Relaxed structures: InAlSb2

Films of InAlSb2 with (11-20) faces were cut to different thicknesses. Each has the bulk's composition, and bare surfaces. The in-plane lattice was held at the bulk's, and all atoms relaxed.

InAlSb2 (P3m1), relaxed in optB88-vdW (CP2K):
{"group": "P3m1", "cell": {"a": 4.536, "c": 7.502}, "sites": [["Al", "1b", "1/3", "2/3", 0.9868], ["In", "1c", "2/3", "1/3", 0.4909], ["Sb", "1b", "1/3", "2/3", 0.3472], ["Sb", "1c", "2/3", "1/3", 0.8751]]}

The (11-20) surface of InAlSb2 (P3m1), 4.5 Å film, relaxed in r2SCAN (VASP):
8
Lattice="7.3968 0 0 0 7.7743 0 0 0 15.2308" pbc="T T F"
Sb 4.947 1.211 6.11
Sb 1.066 6.561 6.326
Al 7.321 0.987 7.245
In 3.68 6.79 7.315
In 3.68 2.903 7.916
Al 7.321 4.874 7.986
Sb 1.066 2.674 8.904
Sb 4.947 5.098 9.12

The (11-20) surface of InAlSb2 (P3m1), 4.5 Å film, relaxed in optB88-vdW (CP2K):
8
Lattice="7.5034 0 0 0 7.8569 0 0 0 15.2308" pbc="T T F"
Sb 5.035 1.223 6.059
Sb 1.066 6.626 6.302
Al 7.424 1.001 7.231
In 3.732 6.863 7.324
In 3.732 2.935 7.907
Al 7.424 4.93 8
Sb 1.066 2.698 8.928
Sb 5.035 5.152 9.172

The (11-20) surface of InAlSb2 (P3m1), 6.7 Å film, relaxed in r2SCAN (VASP):
12
Lattice="7.3968 0 0 0 7.7743 0 0 0 17.4616" pbc="T T F"
Sb 4.866 1.502 6.163
Sb 0.936 6.327 6.325
In 3.632 6.874 6.881
Al 7.289 0.884 7.02
In 3.971 2.426 8.731
Sb 1.06 2.618 8.731
Sb 4.92 5.141 8.731
Al 0.244 5.288 8.731
Al 7.289 0.884 10.442
In 3.632 6.874 10.581
Sb 0.936 6.327 11.137
Sb 4.866 1.502 11.298

The (11-20) surface of InAlSb2 (P3m1), 6.7 Å film, relaxed in optB88-vdW (CP2K):
12
Lattice="7.5034 0 0 0 7.8569 0 0 0 17.4616" pbc="T T F"
Sb 4.949 1.539 6.105
Sb 0.926 6.387 6.295
In 3.688 6.941 6.835
Al 7.395 0.905 6.978
In 4.031 2.423 8.731
Sb 1.066 2.637 8.731
Sb 5.005 5.189 8.731
Al 0.252 5.347 8.731
Al 7.395 0.905 10.484
In 3.688 6.941 10.626
Sb 0.926 6.387 11.167
Sb 4.949 1.539 11.356

The (11-20) surface of InAlSb2 (P3m1), 8.9 Å film, relaxed in r2SCAN (VASP):
16
Lattice="7.3968 0 0 0 7.7743 0 0 0 19.6924" pbc="T T F"
Sb 4.853 1.447 6.077
Sb 0.931 6.372 6.371
In 3.605 6.907 7.009
Al 7.225 0.887 7.094
In 3.893 2.501 8.536
Sb 1.024 2.611 8.745
Al 0.201 5.225 8.685
Sb 4.894 5.148 8.778
Sb 4.894 1.261 10.915
Sb 1.024 6.498 10.947
Al 0.201 1.338 11.008
In 3.893 6.388 11.156
Al 7.225 4.774 12.598
In 3.605 3.02 12.684
Sb 0.931 2.485 13.321
Sb 4.853 5.334 13.615

The (11-20) surface of InAlSb2 (P3m1), 8.9 Å film, relaxed in optB88-vdW (CP2K):
16
Lattice="7.5034 0 0 0 7.8569 0 0 0 19.6924" pbc="T T F"
Sb 4.94 1.479 5.996
Sb 0.921 6.434 6.334
Al 7.327 0.907 7.044
In 3.657 6.983 6.957
In 3.952 2.511 8.51
Sb 1.031 2.633 8.733
Al 0.207 5.279 8.676
Sb 4.978 5.2 8.765
Sb 4.978 1.272 10.927
Al 0.207 1.351 11.017
Sb 1.031 6.561 10.959
In 3.952 6.44 11.183
Al 7.327 4.836 12.648
In 3.657 3.055 12.735
Sb 0.921 2.505 13.358
Sb 4.94 5.408 13.696
